Relaxed structures from a DFT study of As on O's site in SiO2 (P3221)

They can include metastable forms and reference structures, such as a clean host or a free molecule. Learned potentials proposed many of the starting structures, and made any amorphous part.

A periodic cell (AsO47Si24, charge -1), relaxed in r2SCAN:
72
Lattice="-4.9196 -8.521 0 -9.8392 0 0 0 0 -10.8317" pbc="T T T"
Si -6.068 -2.034 -10.796
O -6.935 -6.402 -10.496
O -11.933 -6.13 -10.309
O -4.605 -1.799 -10.164
O -9.492 -1.627 -10.158
O -2.112 -2.523 -9.755
O -9.461 -6.746 -9.691
O -4.535 -6.836 -9.632
O -7.099 -2.453 -9.634
Si -6.08 -6.687 -9.109
Si -10.945 -6.524 -9.093
Si -3.549 -2.321 -9.048
Si -8.534 -2.16 -8.967
O -6.576 -8.146 -8.517
O -11.434 -7.882 -8.373
O -3.983 -3.732 -8.42
O -9.207 -3.474 -8.342
O -10.975 -5.345 -7.997
O -3.491 -1.246 -7.852
O -8.4 -1.058 -7.791
As -6.79 -5.229 -7.649
Si -2.587 -0.053 -7.259
Si -12.411 -8.391 -7.185
Si -10.107 -4.224 -7.239
Si -4.983 -4.095 -7.171
O -8.519 -7.486 -6.605
O -13.341 -7.197 -6.636
O -11.074 -3.119 -6.576
O -5.601 -2.684 -6.617
O -9.298 -4.923 -6.032
O -4.027 -4.676 -5.964
O -1.665 -0.597 -6.035
O -6.614 -0.398 -5.929
Si -8.601 -6.292 -5.499
Si -3.657 -6.14 -5.414
Si -1.208 -2.007 -5.407
Si -5.984 -1.777 -5.372
O -9.567 -1.836 -4.79
O -12.089 -5.985 -4.651
O -7.266 -5.998 -4.647
O -4.642 -1.522 -4.524
O -9.628 -6.851 -4.356
O -4.742 -6.73 -4.363
O -7.059 -2.491 -4.385
O -2.203 -2.5 -4.235
Si -8.493 -2.299 -3.678
Si -10.997 -6.53 -3.606
Si -6.162 -6.54 -3.626
Si -3.631 -2.281 -3.529
O -6.634 -7.957 -2.995
O -8.94 -3.689 -3.003
O -4.207 -3.688 -2.989
O -11.499 -7.904 -2.929
O -8.421 -1.186 -2.507
O -6.024 -5.467 -2.423
O -10.831 -5.403 -2.449
O -3.462 -1.316 -2.26
Si -9.871 -4.274 -1.819
Si -5.092 -4.323 -1.787
Si -7.523 -0.043 -1.81
Si -2.606 -0.042 -1.789
O -8.6 -7.478 -1.26
O -13.429 -7.455 -1.184
O -10.741 -3.079 -1.169
O -6.01 -3.182 -1.107
O -8.93 -4.922 -0.674
O -4.116 -4.943 -0.658
O -6.587 -0.668 -0.652
O -1.605 -0.571 -0.641
Si -8.478 -6.36 -0.089
Si -13.443 -6.334 -0.013
Si -10.911 -1.953 -0.013

A periodic cell (AsO47Si24, charge +1), relaxed in r2SCAN:
72
Lattice="-4.9196 -8.521 0 -9.8392 0 0 0 0 -10.8317" pbc="T T T"
Si -3.648 -6.246 -10.826
Si -10.835 -2.071 -10.789
O -7.05 -6.208 -10.491
O -11.979 -6.078 -10.28
O -4.513 -1.744 -10.326
O -9.443 -1.978 -9.962
O -2.092 -2.629 -9.751
O -9.494 -6.812 -9.733
O -6.889 -2.557 -9.652
O -4.625 -6.512 -9.552
Si -6.186 -6.493 -9.175
Si -3.528 -2.25 -9.153
Si -10.945 -6.481 -9.113
Si -8.287 -2.295 -8.913
O -4.104 -3.59 -8.446
O -11.451 -7.777 -8.307
O -6.551 -7.82 -8.33
O -10.813 -5.21 -8.114
O -8.562 -3.768 -8.106
O -3.437 -1.118 -8.016
O -8.209 -1.18 -7.767
As -6.962 -5.034 -7.479
Si -7.548 -8.499 -7.241
Si -12.393 -8.391 -7.153
Si -9.936 -4.264 -7.184
Si -5.022 -3.858 -7.158
O -10.747 -2.955 -6.76
O -13.493 -7.312 -6.682
O -8.612 -7.48 -6.566
O -5.514 -2.493 -6.499
O -4.313 -4.862 -6.122
O -1.697 -0.567 -6.065
O -9.363 -5.019 -5.896
O -6.599 -0.269 -5.849
Si -3.747 -6.236 -5.476
Si -1.166 -1.967 -5.482
Si -8.73 -6.418 -5.339
Si -5.98 -1.622 -5.222
O -12.134 -5.989 -4.829
O -7.277 -6.183 -4.687
O -9.613 -1.736 -4.719
O -2.287 -2.617 -4.517
O -4.743 -6.776 -4.338
O -7.098 -2.399 -4.349
O -4.652 -1.39 -4.348
O -9.736 -6.921 -4.198
Si -6.162 -6.611 -3.597
Si -11.183 -6.507 -3.623
Si -8.544 -2.274 -3.632
Si -3.569 -2.319 -3.575
O -8.992 -3.726 -3.09
O -4.226 -3.728 -3.136
O -6.533 -8.023 -2.92
O -11.78 -7.816 -2.908
O -11.049 -5.307 -2.55
O -6.077 -5.458 -2.47
O -8.506 -1.244 -2.386
O -3.155 -1.523 -2.244
Si -9.956 -4.305 -1.927
Si -5.098 -4.311 -1.9
Si -2.446 -0.183 -1.717
Si -7.662 -0.038 -1.731
O -8.509 -7.678 -1.208
O -10.699 -3.085 -1.192
O -5.98 -3.129 -1.235
O -13.569 -7.52 -0.987
O -9.062 -5.083 -0.838
O -4.107 -4.912 -0.769
O -6.629 -0.641 -0.634
O -1.449 -0.615 -0.504
Si -8.565 -6.449 -0.175
Si -5.991 -2.01 -0.075

A periodic cell (AsO47Si24, charge +3), relaxed in r2SCAN:
72
Lattice="-4.9196 -8.521 0 -9.8392 0 0 0 0 -10.8317" pbc="T T T"
Si -11.005 -2.053 -10.671
O -7.157 -6.408 -10.483
O -4.617 -1.68 -10.202
O -12.184 -5.958 -10.007
Si -6.224 -7.607 -9.937
O -4.726 -7.087 -9.925
O -9.667 -6.804 -9.822
O -7.088 -2.382 -9.821
O -9.678 -1.729 -9.822
O -2.274 -2.674 -9.707
Si -3.733 -2.376 -9.054
Si -11.045 -6.535 -9.034
Si -8.391 -2.132 -8.953
O -6.664 -8.14 -8.506
O -4.416 -3.734 -8.472
O -11.481 -7.891 -8.31
O -8.699 -3.698 -8.334
As -7.379 -5.143 -7.966
O -10.756 -5.388 -7.898
O -3.55 -1.381 -7.792
O -8.25 -1.216 -7.664
Si -9.85 -4.298 -7.219
Si -2.599 -0.212 -7.248
Si -12.356 -8.454 -7.073
Si -5.285 -4.043 -7.145
O -8.408 -7.541 -6.597
O -13.423 -7.363 -6.576
O -10.623 -3.167 -6.478
O -5.854 -2.732 -6.466
O -8.571 -5.011 -6.357
O -4.548 -5.015 -6.122
O -1.585 -0.711 -6.115
O -6.468 -0.337 -5.844
Si -8.452 -6.449 -5.417
Si -3.745 -6.245 -5.428
Si -10.849 -1.998 -5.348
Si -5.925 -1.716 -5.201
O -12.141 -5.784 -4.866
O -7.062 -6.28 -4.684
O -9.429 -1.634 -4.713
O -9.688 -6.488 -4.457
O -4.466 -1.566 -4.518
O -2.05 -2.582 -4.266
O -4.582 -6.809 -4.171
O -6.953 -2.34 -4.133
Si -11.121 -6.304 -3.721
Si -6.012 -6.591 -3.489
Si -3.462 -2.36 -3.518
Si -8.435 -2.143 -3.54
O -11.513 -7.744 -3.105
O -4.085 -3.745 -2.984
O -8.972 -3.561 -2.986
O -6.445 -7.97 -2.744
O -10.985 -5.204 -2.537
O -6.047 -5.385 -2.425
O -8.415 -1.046 -2.358
O -3.201 -1.445 -2.188
Si -12.374 -8.361 -1.886
Si -9.96 -4.157 -1.871
Si -5.098 -4.227 -1.809
Si -2.592 -0.059 -1.732
O -8.667 -7.54 -1.336
O -13.282 -7.17 -1.302
O -5.97 -2.97 -1.283
O -10.749 -2.922 -1.141
O -9.086 -4.921 -0.73
O -6.495 -0.424 -0.71
O -4.296 -4.825 -0.524
O -1.663 -0.409 -0.252
Si -8.709 -6.383 -0.203
Si -6.034 -1.851 -0.126
Si -3.679 -6.226 -0.029

A periodic cell (AsO47Si24, atomic moments summing to 0.5 μB), relaxed in r2SCAN:
72
Lattice="-4.9196 -8.521 0 -9.8392 0 0 0 0 -10.8317" pbc="T T T"
Si -6.091 -2.067 -10.794
O -6.958 -6.328 -10.472
O -11.933 -6.118 -10.323
O -4.618 -1.825 -10.191
O -9.468 -1.667 -10.165
O -2.098 -2.48 -9.77
O -4.525 -6.828 -9.654
O -9.463 -6.728 -9.675
O -7.077 -2.531 -9.591
Si -6.06 -6.707 -9.164
Si -10.958 -6.516 -9.096
Si -3.537 -2.283 -9.082
Si -8.528 -2.187 -8.961
O -6.521 -8.084 -8.431
O -11.45 -7.877 -8.383
O -3.947 -3.69 -8.402
O -9.16 -3.517 -8.31
O -10.998 -5.34 -7.993
O -3.506 -1.18 -7.909
O -8.396 -1.076 -7.796
As -6.739 -5.134 -7.695
Si -12.417 -8.399 -7.196
Si -10.119 -4.236 -7.225
Si -2.596 -0.042 -7.239
Si -4.894 -4.018 -7.128
O -8.486 -7.418 -6.624
O -13.371 -7.217 -6.645
O -11.078 -3.119 -6.578
O -5.566 -2.648 -6.59
O -9.296 -4.947 -6.026
O -1.713 -0.614 -6.011
O -4.052 -4.733 -5.943
O -6.609 -0.378 -5.935
Si -8.633 -6.306 -5.447
Si -3.632 -6.192 -5.394
Si -1.221 -2.019 -5.393
Si -5.982 -1.741 -5.34
O -7.191 -6.01 -4.777
O -9.575 -1.833 -4.796
O -12.046 -6.033 -4.673
O -4.633 -1.489 -4.504
O -7.064 -2.481 -4.386
O -9.585 -6.863 -4.271
O -4.712 -6.76 -4.334
O -2.213 -2.526 -4.226
Si -6.159 -6.547 -3.654
Si -8.507 -2.312 -3.683
Si -10.998 -6.559 -3.567
Si -3.634 -2.275 -3.511
O -6.682 -7.946 -3.035
O -8.962 -3.719 -3.039
O -4.239 -3.678 -2.999
O -11.502 -7.939 -2.911
O -6.064 -5.461 -2.461
O -8.441 -1.216 -2.496
O -10.864 -5.416 -2.428
O -3.446 -1.326 -2.231
Si -9.892 -4.272 -1.836
Si -5.124 -4.327 -1.809
Si -7.545 -0.074 -1.799
Si -2.596 -0.039 -1.792
O -13.441 -7.465 -1.196
O -8.582 -7.478 -1.239
O -10.751 -3.061 -1.202
O -6.051 -3.205 -1.11
O -4.145 -4.954 -0.684
O -8.955 -4.91 -0.679
O -1.557 -0.537 -0.656
O -6.641 -0.698 -0.614
Si -8.505 -6.343 -0.092
Si -13.433 -6.329 -0.047
Si -10.891 -1.941 -0.041

A periodic cell (AsO47Si24, charge +2, atomic moments summing to 0.5 μB), relaxed in r2SCAN:
72
Lattice="-4.9196 -8.521 0 -9.8392 0 0 0 0 -10.8317" pbc="T T T"
Si -1.194 -1.978 -10.729
O -7.148 -6.42 -10.51
O -4.7 -1.794 -10.139
Si -6.228 -7.624 -9.965
O -4.729 -7.097 -9.974
O -12.185 -5.947 -9.972
O -9.696 -1.492 -9.985
O -9.668 -6.77 -9.783
O -7.23 -2.39 -9.783
O -2.271 -2.614 -9.74
Si -11.06 -6.555 -8.989
Si -3.726 -2.421 -9.031
Si -8.586 -2.119 -8.974
O -6.665 -8.231 -8.565
O -9.23 -3.525 -8.479
O -11.526 -7.958 -8.368
O -4.282 -3.815 -8.415
As -7.084 -5.202 -7.966
O -10.81 -5.514 -7.764
O -3.57 -1.397 -7.791
O -8.374 -1.195 -7.679
Si -9.892 -4.319 -7.25
Si -2.578 -0.253 -7.268
Si -12.41 -8.478 -7.114
Si -5.18 -4.126 -7.088
O -8.366 -7.594 -6.576
O -13.395 -7.32 -6.58
O -8.514 -4.993 -6.486
O -5.803 -2.78 -6.491
O -10.668 -3.39 -6.238
O -1.546 -0.829 -6.187
O -4.337 -4.906 -5.971
O -6.515 -0.386 -5.895
Si -8.382 -6.388 -5.511
Si -3.663 -6.248 -5.378
Si -10.854 -2.072 -5.313
Si -5.928 -1.748 -5.258
O -6.98 -6.2 -4.782
O -12.059 -5.874 -4.782
O -9.435 -1.644 -4.7
O -4.482 -1.55 -4.559
O -9.571 -6.443 -4.472
O -4.553 -6.844 -4.163
O -2.06 -2.501 -4.162
O -6.942 -2.369 -4.168
Si -10.984 -6.338 -3.687
Si -8.408 -2.13 -3.552
Si -6.007 -6.575 -3.545
Si -3.511 -2.302 -3.501
O -11.338 -7.78 -3.043
O -4.125 -3.684 -2.95
O -8.932 -3.528 -2.94
O -6.548 -7.931 -2.824
O -6.034 -5.392 -2.453
O -10.894 -5.224 -2.511
O -8.356 -0.996 -2.41
O -3.335 -1.354 -2.183
Si -12.287 -8.365 -1.87
Si -7.602 -8.495 -1.768
Si -5.126 -4.227 -1.794
Si -9.933 -4.123 -1.839
O -8.724 -7.43 -1.346
O -13.18 -7.147 -1.313
O -6.054 -3.037 -1.218
O -10.787 -2.896 -1.175
O -9.078 -4.843 -0.659
O -6.489 -0.475 -0.664
O -4.287 -4.841 -0.542
O -1.737 -0.36 -0.332
Si -8.714 -6.318 -0.157
Si -3.652 -6.231 -0.033
Si -6.127 -1.921 -0.048

A periodic cell (AsO47Si24, charge +5), relaxed in r2SCAN:
72
Lattice="-4.9196 -8.521 0 -9.8392 0 0 0 0 -10.8317" pbc="T T T"
Si -3.875 -6.329 -10.821
Si -1.207 -2.071 -10.83
Si -6.072 -1.848 -10.825
O -10 -6.948 -10.167
O -7.408 -6.477 -10.139
O -4.651 -1.62 -10.077
O -9.654 -1.843 -10.031
Si -6.442 -7.734 -9.916
O -4.935 -7.249 -9.95
O -12.471 -6.008 -9.868
O -2.278 -2.694 -9.782
O -7.007 -2.457 -9.445
Si -11.128 -6.483 -9.128
Si -3.694 -2.461 -9.123
Si -8.583 -2.003 -8.881
O -1.954 -0.073 -8.623
O -4.519 -3.687 -8.359
O -10.597 -5.217 -8.264
As -6.629 -3.951 -8.261
O -11.375 -7.756 -8.17
O -8.592 -3.46 -8.059
O -8.496 -0.828 -7.844
O -3.495 -1.806 -7.507
Si -9.8 -4.367 -7.203
Si -2.575 -0.327 -7.15
Si -12.458 -8.247 -7.099
Si -4.293 -3.166 -6.653
O -6.031 -2.977 -6.666
O -8.454 -7.704 -6.607
O -10.719 -3.223 -6.579
O -13.376 -7.063 -6.541
O -8.869 -5.157 -6.189
O -1.517 -0.768 -6.059
O -3.746 -4.475 -5.977
O -6.691 -0.503 -5.924
Si -8.449 -6.537 -5.441
Si -10.805 -2.128 -5.381
Si -13.278 -5.976 -5.341
Si -6.193 -1.865 -5.311
O -4.511 -2.13 -5.095
O -6.96 -6.299 -4.894
O -11.781 -5.969 -4.766
O -9.375 -1.82 -4.748
O -2.071 -2.682 -4.326
O -9.44 -6.93 -4.245
O -4.473 -6.371 -4.184
O -6.939 -2.453 -4.063
Si -10.87 -6.573 -3.567
Si -5.976 -6.444 -3.621
Si -3.476 -2.404 -3.624
Si -8.465 -2.248 -3.482
O -11.431 -7.958 -2.925
O -6.296 -7.865 -2.858
O -8.957 -3.664 -2.935
O -4.147 -3.608 -2.836
O -3.368 -1.13 -2.639
O -6.178 -5.258 -2.525
O -10.8 -5.455 -2.392
O -8.478 -1.108 -2.353
Si -7.485 -8.432 -1.962
Si -12.474 -8.431 -1.789
Si -9.937 -4.24 -1.805
Si -5.215 -4.223 -1.759
O -8.519 -7.334 -1.45
O -13.36 -7.188 -1.299
O -10.887 -2.992 -1.277
O -6.061 -2.981 -1.106
O -9.054 -4.803 -0.55
O -4.517 -4.915 -0.463
O -6.809 -0.523 -0.441
O -1.77 -0.461 -0.403
Si -8.79 -6.355 -0.188

A periodic cell (AsO47Si24, charge +4, atomic moments summing to 0.6 μB), relaxed in r2SCAN:
72
Lattice="-4.9196 -8.521 0 -9.8392 0 0 0 0 -10.8317" pbc="T T T"
Si -1.38 -1.961 -10.821
O -4.814 -7.166 -10.33
O -7.331 -6.332 -10.341
O -9.791 -1.617 -10.187
Si -6.32 -7.552 -10.078
O -7.366 -2.587 -9.866
O -4.887 -1.897 -9.927
O -9.828 -6.818 -9.782
O -12.355 -5.934 -9.761
O -2.372 -2.488 -9.684
Si -8.75 -2.241 -9.138
Si -11.171 -6.622 -8.923
Si -3.741 -2.206 -8.882
O -6.482 -8.192 -8.634
O -9.321 -3.698 -8.591
O -11.632 -8.06 -8.376
O -4.054 -3.468 -7.871
O -8.555 -1.327 -7.823
O -3.601 -1.022 -7.801
As -7.104 -4.414 -7.654
O -10.845 -5.652 -7.64
Si -10.036 -4.342 -7.282
Si -2.431 -0.037 -7.315
Si -7.629 -0.142 -7.213
O -8.086 -7.268 -6.692
O -13.461 -7.553 -6.494
O -8.575 -4.798 -6.432
O -10.82 -3.281 -6.409
Si -4.432 -3.664 -6.345
O -6.121 -3.463 -6.288
O -1.507 -0.708 -6.177
O -6.581 -0.81 -6.128
O -3.987 -5.009 -5.754
Si -8.226 -6.23 -5.488
Si -10.808 -2.002 -5.397
Si -13.363 -6.498 -5.277
Si -6.177 -2.067 -5.29
O -4.467 -2.359 -5.114
O -11.847 -6.299 -4.841
O -6.82 -5.93 -4.793
O -9.348 -1.749 -4.775
O -9.344 -6.534 -4.416
O -2.008 -2.46 -4.231
O -4.506 -6.917 -4.077
O -6.93 -2.368 -3.953
Si -10.786 -6.485 -3.659
Si -3.447 -2.405 -3.574
Si -5.962 -6.517 -3.528
Si -8.465 -2.042 -3.439
O -11.075 -7.906 -2.939
O -6.673 -7.853 -2.933
O -4.035 -3.709 -2.903
O -10.854 -5.216 -2.664
O -8.989 -3.368 -2.731
O -3.589 -1.152 -2.567
O -8.395 -0.771 -2.473
O -5.941 -5.407 -2.367
Si -7.756 -8.404 -1.903
Si -12.193 -8.311 -1.827
Si -10.08 -4.099 -1.811
Si -5.065 -4.216 -1.728
O -8.8 -7.33 -1.357
O -12.872 -6.936 -1.344
O -11.124 -2.945 -1.25
O -5.99 -2.993 -1.247
O -9.307 -4.811 -0.575
O -6.601 -0.532 -0.557
O -4.23 -4.754 -0.458
O -1.921 -0.349 -0.443
Si -8.86 -6.281 -0.107
Si -3.629 -6.194 -0.055
Si -6.207 -1.988 -0.008

A periodic cell (AsO47Si24, charge +4, atomic moments summing to 0.6 μB), relaxed in r2SCAN:
72
Lattice="-4.9196 -8.521 0 -9.8392 0 0 0 0 -10.8317" pbc="T T T"
Si -1.602 -2.109 -10.764
O -7.153 -6.351 -10.414
O -7.901 -2.365 -10.351
O -4.664 -7.302 -10.237
O -3.054 -2.364 -10.164
Si -6.207 -7.622 -10.08
O -12.195 -5.95 -9.881
O -9.651 -6.821 -9.816
O -10.368 -2.113 -9.568
O -5.525 -2.137 -9.473
Si -8.846 -2.178 -9.098
Si -10.994 -6.52 -8.978
Si -4.024 -2.138 -8.903
O -6.483 -8.153 -8.611
O -11.442 -7.892 -8.289
O -8.633 -3.67 -8.199
As -6.93 -4.441 -8.117
O -8.491 -1.088 -8.005
O -3.739 -0.844 -8.008
O -10.66 -5.397 -7.846
O -3.835 -3.36 -7.816
Si -7.48 -8.469 -7.366
Si -7.54 -0.016 -7.25
Si -9.825 -4.319 -7.058
O -8.16 -7.144 -6.755
O -10.656 -3.038 -6.636
O -13.382 -7.461 -6.499
O -6.12 -3.443 -6.538
Si -4.424 -3.643 -6.377
O -6.617 -0.825 -6.166
O -1.752 -0.672 -6.17
O -8.809 -4.809 -5.922
O -3.963 -4.971 -5.752
Si -10.898 -1.937 -5.465
Si -8.23 -6.253 -5.401
Si -6.278 -2.148 -5.405
Si -13.251 -6.428 -5.266
O -4.58 -2.408 -5.115
O -11.708 -6.214 -4.878
O -6.746 -6.071 -4.812
O -9.523 -1.583 -4.708
O -2.113 -2.631 -4.423
O -9.218 -6.814 -4.269
O -7.102 -2.505 -4.127
O -4.357 -6.87 -4.042
Si -10.706 -6.589 -3.66
Si -3.478 -2.459 -3.626
Si -5.861 -6.567 -3.545
Si -8.565 -2.088 -3.494
O -11.135 -8.028 -3.063
O -6.467 -7.943 -2.918
O -4.053 -3.719 -2.868
O -9.127 -3.433 -2.857
O -10.794 -5.401 -2.558
O -3.445 -1.201 -2.616
O -5.941 -5.444 -2.392
O -8.329 -0.955 -2.388
Si -7.597 -8.473 -1.937
Si -12.142 -8.415 -1.864
Si -10.043 -4.198 -1.798
Si -5.057 -4.288 -1.703
O -8.649 -7.409 -1.382
O -12.867 -7.072 -1.37
O -11.067 -3.073 -1.147
O -5.968 -3.092 -1.137
O -9.129 -4.848 -0.62
O -6.378 -0.543 -0.632
O -4.228 -4.898 -0.465
O -1.753 -0.417 -0.441
Si -8.697 -6.327 -0.17
Si -13.383 -6.298 -0.072
Si -6.39 -2.026 -0.019

A periodic cell (AsO47Si24, charge +1), relaxed in r2SCAN:
72
Lattice="-4.9196 -8.521 0 -9.8392 0 0 0 0 -10.8317" pbc="T T T"
O -7.031 -6.141 -10.367
O -11.991 -6.064 -10.312
O -4.584 -1.814 -10.263
O -9.458 -1.848 -10.076
O -2.1 -2.545 -9.78
O -9.51 -6.728 -9.704
O -4.586 -6.729 -9.615
O -6.978 -2.6 -9.584
Si -6.113 -6.64 -9.14
Si -10.992 -6.478 -9.114
Si -3.545 -2.298 -9.133
Si -8.419 -2.269 -8.929
O -6.566 -7.991 -8.382
O -11.484 -7.819 -8.371
O -4.042 -3.688 -8.447
O -8.833 -3.682 -8.18
O -10.957 -5.261 -8.049
O -3.495 -1.207 -7.948
O -8.326 -1.134 -7.792
As -6.829 -5.144 -7.481
Si -12.414 -8.405 -7.191
Si -10.04 -4.264 -7.199
Si -2.644 -0.059 -7.234
Si -4.9 -3.955 -7.115
O -10.925 -3.043 -6.658
O -8.581 -7.476 -6.617
O -13.43 -7.268 -6.648
O -5.556 -2.607 -6.559
O -9.347 -5.027 -5.96
O -4.102 -4.791 -5.997
O -1.732 -0.604 -6.024
O -6.587 -0.337 -5.925
Si -8.675 -6.394 -5.407
Si -3.623 -6.23 -5.407
Si -1.187 -1.996 -5.419
Si -5.974 -1.69 -5.298
O -7.144 -6.13 -4.891
O -9.571 -1.771 -4.778
O -12.011 -6.069 -4.743
O -4.618 -1.448 -4.473
O -7.065 -2.441 -4.37
O -4.672 -6.751 -4.302
O -2.221 -2.571 -4.322
O -9.565 -6.9 -4.175
Si -6.137 -6.562 -3.667
Si -8.514 -2.285 -3.668
Si -11.024 -6.566 -3.559
Si -3.594 -2.272 -3.526
O -8.98 -3.714 -3.081
O -6.625 -7.948 -3.007
O -4.228 -3.671 -3.035
O -11.56 -7.916 -2.874
O -10.923 -5.383 -2.466
O -6.118 -5.409 -2.538
O -8.466 -1.219 -2.455
O -3.334 -1.354 -2.234
Si -9.921 -4.262 -1.884
Si -5.153 -4.3 -1.866
Si -7.591 -0.063 -1.757
Si -2.515 -0.061 -1.757
O -8.489 -7.496 -1.193
O -6.067 -3.158 -1.181
O -10.757 -3.045 -1.238
O -13.501 -7.473 -1.137
O -9.001 -4.915 -0.726
O -4.213 -4.944 -0.717
O -6.685 -0.682 -0.565
O -1.488 -0.544 -0.591
Si -8.541 -6.319 -0.099
Si -3.646 -6.29 -0.041
Si -6.071 -2.059 0
Si -10.869 -1.992 -0.023

A periodic cell (AsO107Si54, charge -1), relaxed in r2SCAN:
162
Lattice="7.3794 -4.2605 -10.8317 0 8.521 -10.8317 7.3794 4.2605 10.8317" pbc="T T T"
O 8.734 5.514 -17.467
O 5.681 3.662 -16.878
Si 6.199 2.282 -16.242
O 7.655 2.497 -15.584
O 7.596 6.073 -15.169
Si 11.123 6.193 -14.473
Si 8.642 1.984 -14.414
Si 6.17 6.267 -14.444
O 8.114 0.607 -13.761
O 10.599 4.802 -13.848
O 5.721 4.857 -13.791
O 11.21 7.274 -13.281
O 6.305 7.353 -13.251
O 8.713 3.098 -13.242
Si 7.179 -0.025 -12.593
Si 4.779 4.248 -12.629
Si 9.67 4.251 -12.647
O 3.829 5.382 -11.984
O 8.761 5.426 -12.02
O 6.257 1.117 -11.929
O 8.118 -0.678 -11.454
O 5.725 3.639 -11.47
O 10.63 3.663 -11.49
O 3.26 7.898 -11.512
O 8.171 7.929 -11.479
O 13.022 7.898 -11.493
Si 6.206 2.258 -10.783
Si 3.761 6.523 -10.842
Si 8.693 6.54 -10.848
Si 13.579 6.543 -10.829
O 7.677 2.471 -10.161
O 5.223 6.753 -10.202
O 10.149 6.769 -10.198
O 10.179 1.795 -9.686
O 7.687 6.03 -9.687
O 12.595 6.013 -9.662
O 2.747 6.067 -9.67
O 7.736 -2.629 -9.64
O 5.167 1.845 -9.626
Si 6.195 -2.454 -9.106
Si 8.723 1.991 -9.021
Si 11.135 6.244 -9.025
Si 1.29 6.309 -9.02
Si 6.231 6.274 -9.036
Si 3.73 2.09 -8.949
O 13.037 8.872 -8.526
O 8.32 0.589 -8.369
O 10.613 4.841 -8.432
O 5.709 4.911 -8.353
O 8.19 9.149 -8.424
O 3.267 9.154 -8.368
O 8.764 3.13 -7.874
O 1.358 7.431 -7.86
O 6.302 7.414 -7.895
O 11.152 7.287 -7.796
As 5.51 -0.944 -7.663
O 3.86 3.166 -7.749
Si 12.119 8.473 -7.251
Si 7.247 8.552 -7.257
Si 9.682 4.278 -7.239
Si 4.763 4.36 -7.16
Si 2.275 8.593 -7.218
Si 7.31 0.168 -7.149
O 11.178 1.176 -6.579
O 8.751 5.437 -6.607
O 13.642 5.432 -6.582
O 3.791 5.529 -6.615
O 11.14 9.583 -6.597
O 6.304 9.699 -6.632
O 6.709 1.568 -6.547
O 10.617 3.691 -6.058
O 8.166 7.934 -6.081
O 8.297 -0.445 -5.982
O 0.734 3.666 -6.033
O 3.161 7.984 -6.002
O 5.669 3.866 -5.914
Si 3.714 -2.015 -5.481
Si 8.651 -1.912 -5.442
Si 1.231 2.269 -5.394
Si 11.102 2.296 -5.414
Si 8.674 6.548 -5.433
Si 3.703 6.591 -5.399
Si 6.296 2.494 -5.325
O 10.11 -1.789 -4.76
O 2.713 2.484 -4.797
O 12.564 2.512 -4.77
O 5.163 6.817 -4.751
O 10.117 6.753 -4.751
O 5.058 -1.735 -4.637
O 7.626 2.819 -4.474
O 5.205 1.79 -4.348
O 10.076 1.83 -4.26
O 7.642 6.068 -4.287
O 5.192 10.226 -4.307
O 10.073 10.183 -4.338
O 2.719 6.023 -4.245
O 12.584 6.022 -4.247
Si 3.761 2.002 -3.663
Si 8.665 10.499 -3.655
Si 13.543 2.008 -3.587
Si 6.192 6.288 -3.624
Si 11.13 6.253 -3.598
Si 8.677 2.08 -3.501
O 3.263 0.623 -2.997
O 13 0.618 -2.978
O 8.12 0.657 -2.983
O 5.699 4.894 -2.985
O 10.624 4.861 -2.96
O 8.111 9.135 -2.992
O 3.836 3.127 -2.499
O 8.783 11.617 -2.489
O 13.596 3.129 -2.43
O 6.265 7.375 -2.429
O 11.211 7.361 -2.424
O 8.851 3.068 -2.236
Si 2.321 -0.008 -1.846
Si 7.217 0.006 -1.811
Si 12.068 -0.037 -1.827
Si 4.759 4.266 -1.832
Si 7.202 8.53 -1.806
Si 9.795 4.259 -1.709
O 11.017 1.058 -1.263
O 1.37 1.118 -1.197
O 6.258 1.137 -1.173
O 3.832 5.419 -1.19
O 6.279 9.677 -1.157
O 8.882 5.42 -1.065
O 5.687 3.645 -0.662
O 8.15 7.916 -0.652
O 10.8 3.643 -0.608
Si 11.183 2.16 -0.075
Si 1.289 2.2 0.007
Si 6.22 2.265 -0.018
Si 3.785 6.542 -0.026
Si 8.716 6.579 0.047
O 12.725 2.074 0.335
O 2.773 2.461 0.597
O 7.7 2.485 0.58
O 5.252 6.776 0.601
O 7.663 11.047 0.638
O 10.132 6.932 0.725
O 10.179 1.786 1.145
O 5.239 1.785 1.173
O 7.692 6.048 1.181
Si 3.763 2.013 1.791
Si 8.704 2.013 1.756
Si 6.225 6.29 1.799
O 5.684 4.92 2.453
O 10.434 5.027 2.489
O 8.161 9.185 2.471
O 8.688 3.146 2.903
O 3.809 3.158 2.93
O 6.277 7.422 2.949
Si 4.73 4.294 3.601
Si 9.561 4.291 3.627
Si 7.208 8.556 3.616
O 8.586 5.403 4.282
O 10.393 3.621 4.838
O 5.646 3.652 4.768
Si 6.194 2.268 5.388
O 7.631 2.524 6.058
O 7.639 6.05 6.634
